Crystal record: CaPdGa (P21/c)

This crystal was derived from CaPdSi (P21/c) by replacing Si by Ga.

We optimised the atoms and lattice with plane-wave PBEsol in our DFT code, keeping the symmetry. For comparison we relaxed it with the hybrid HSE06 (our DFT code), the machine-learned potential MACE-MPA-0 and r2SCAN (our DFT code).

Computing times, on virtual CPUs of a shared AMD EPYC server
Method | k-points | One run
PBEsol (our DFT code) | 6×6×5 | 2 min on 1 CPU
MS0 (VASP) | 6×6×5 | not given
r2SCAN (our DFT code) | 6×6×5 | 1.9 min on 1 CPU
HSE06 (our DFT code) | 6×6×5 | 2 min on 8 CPUs
HSE12s (our DFT code) | 6×6×5 | 1.9 min on 8 CPUs
MACE-MPA-0 | n/a | under 1 s on 1 CPU
One run is the wall time to compute the 12-atom cell from scratch, at fixed geometry with those k-points, plus any analysis of its bands, orbitals and charges, which differs between methods.

HSE06 tends to make a metal's bands too wide and its moments too large, so a GGA is often nearer to measurement. The density of states is a broadened average over interpolated bands, and can be 20% or more from the value at the Fermi level itself.

The crystal is monoclinic (P21/c). Its primitive cell in extended XYZ format, in Å:
12
Lattice="5.8857 0 0.1398 0 5.7174 0 -3.2995 0 7.0977" pbc="T T T"
Ga 1.118 0.746 0.28
Ga 1.469 4.971 6.957
Ga 3.118 3.605 3.409
Ga -0.532 2.113 3.829
Ca -1.66 3.623 6.3
Ca 4.246 2.095 0.938
Ca 2.597 0.764 4.487
Ca -0.01 4.953 2.751
Pd -0.319 0.577 5.739
Pd 2.905 5.141 1.499
Pd 1.255 3.436 5.047
Pd 1.331 2.282 2.19

At 0 K, PBEsol finds no imaginary vibration at the zone centre.

Property | PBEsol | HSE06 | MACE-MPA-0 | r2SCAN
Formation energy (eV/atom) | −0.734 | −0.821 | −0.741 | −0.777
Volume per atom (Å³) | 20.12 | 21.11 | 21.45 | 20.71
Bulk modulus (GPa) | 64 | n/a | 47 | 61
Density of states within 0.4 eV of E_F (states/eV per atom) | 0.41 | 0.31 | n/a | 0.38
Shear modulus (GPa) | 29 | n/a | 22 | 29
Debye temperature from elasticity (K) | 271 | n/a | 236 | 269
Highest phonon at Γ (cm⁻¹) | 233 | n/a | 205 | 231

It has no band gap in PBEsol. It has none in HSE06 or HSE12s either.